Relaxed structures: TiCrN

In TiCrN, every Cr atom was replaced by Fe or W. Each began in the structure of TiCrN, and the atoms and the lattice relaxed within its symmetry.

TiCrN (P4/nmm), relaxed in rVV10 (VASP):
{"group": "P4/nmm", "origin": 2, "cell": {"a": 2.979, "c": 7.169}, "sites": [["Cr", "2c", 0.25, 0.25, 0.9214], ["N", "2c", 0.25, 0.25, 0.6429], ["Ti", "2c", 0.25, 0.25, 0.3422]]}

TiCrN (P4/nmm), relaxed in rMS-RPBEl (VASP):
{"group": "P4/nmm", "origin": 2, "cell": {"a": 2.951, "c": 7.136}, "sites": [["Cr", "2c", 0.25, 0.25, 0.9223], ["N", "2c", 0.25, 0.25, 0.642], ["Ti", "2c", 0.25, 0.25, 0.3394]]}

TiCrN (P4/nmm), relaxed in HSE03 (our DFT code):
{"group": "P4/nmm", "origin": 2, "cell": {"a": 2.929, "c": 7.068}, "sites": [["Cr", "2c", 0.25, 0.25, 0.9217], ["N", "2c", 0.25, 0.25, 0.6419], ["Ti", "2c", 0.25, 0.25, 0.344]]}

TiCrN (P4/nmm), relaxed in HSE06 (our DFT code):
{"group": "P4/nmm", "origin": 2, "cell": {"a": 2.925, "c": 7.074}, "sites": [["Cr", "2c", 0.25, 0.25, 0.9218], ["N", "2c", 0.25, 0.25, 0.6415], ["Ti", "2c", 0.25, 0.25, 0.3434]]}

TiFeN (P4/nmm), spin-polarized, relaxed in PBEsol (our DFT code) (doubtful: two programs disagree under PBEsol):
{"group": "P4/nmm", "origin": 2, "cell": {"a": 2.928, "c": 7.002}, "sites": [["Fe", "2c", 0.25, 0.25, 0.9145], ["N", "2c", 0.25, 0.25, 0.6407], ["Ti", "2c", 0.25, 0.25, 0.3412]]}

TiFeN (P4/nmm), spin-polarized, relaxed in rMS-RPBEl (VASP):
{"group": "P4/nmm", "origin": 2, "cell": {"a": 2.987, "c": 7.077}, "sites": [["Fe", "2c", 0.25, 0.25, 0.9182], ["N", "2c", 0.25, 0.25, 0.6394], ["Ti", "2c", 0.25, 0.25, 0.3419]]}

TiFeN (P4/nmm), spin-polarized, relaxed in HSE06 (our DFT code):
{"group": "P4/nmm", "origin": 2, "cell": {"a": 2.992, "c": 7.131}, "sites": [["Fe", "2c", 0.25, 0.25, 0.9165], ["N", "2c", 0.25, 0.25, 0.6399], ["Ti", "2c", 0.25, 0.25, 0.3555]]}

TiWN (P4/nmm), relaxed in r2SCAN (our DFT code):
{"group": "P4/nmm", "origin": 2, "cell": {"a": 3.085, "c": 7.526}, "sites": [["N", "2c", 0.25, 0.25, 0.63], ["Ti", "2c", 0.25, 0.25, 0.3575], ["W", "2c", 0.25, 0.25, 0.9055]]}

TiWN (P4/nmm), relaxed in PBEsol (our DFT code):
{"group": "P4/nmm", "origin": 2, "cell": {"a": 3.054, "c": 7.554}, "sites": [["N", "2c", 0.25, 0.25, 0.6308], ["Ti", "2c", 0.25, 0.25, 0.3626], ["W", "2c", 0.25, 0.25, 0.9027]]}

TiWN (P4/nmm), relaxed in rVV10 (VASP):
{"group": "P4/nmm", "origin": 2, "cell": {"a": 3.114, "c": 7.634}, "sites": [["N", "2c", 0.25, 0.25, 0.6301], ["Ti", "2c", 0.25, 0.25, 0.3586], ["W", "2c", 0.25, 0.25, 0.9047]]}

TiWN (P4/nmm), relaxed in rMS-RPBEl (VASP):
{"group": "P4/nmm", "origin": 2, "cell": {"a": 3.082, "c": 7.574}, "sites": [["N", "2c", 0.25, 0.25, 0.6296], ["Ti", "2c", 0.25, 0.25, 0.3547], ["W", "2c", 0.25, 0.25, 0.9055]]}

TiWN (P4/nmm), relaxed in HSE03 (our DFT code):
{"group": "P4/nmm", "origin": 2, "cell": {"a": 3.072, "c": 7.506}, "sites": [["N", "2c", 0.25, 0.25, 0.6292], ["Ti", "2c", 0.25, 0.25, 0.3582], ["W", "2c", 0.25, 0.25, 0.9054]]}

TiWN (P4/nmm), relaxed in HSE06 (our DFT code):
{"group": "P4/nmm", "origin": 2, "cell": {"a": 3.072, "c": 7.497}, "sites": [["N", "2c", 0.25, 0.25, 0.629], ["Ti", "2c", 0.25, 0.25, 0.3573], ["W", "2c", 0.25, 0.25, 0.9058]]}
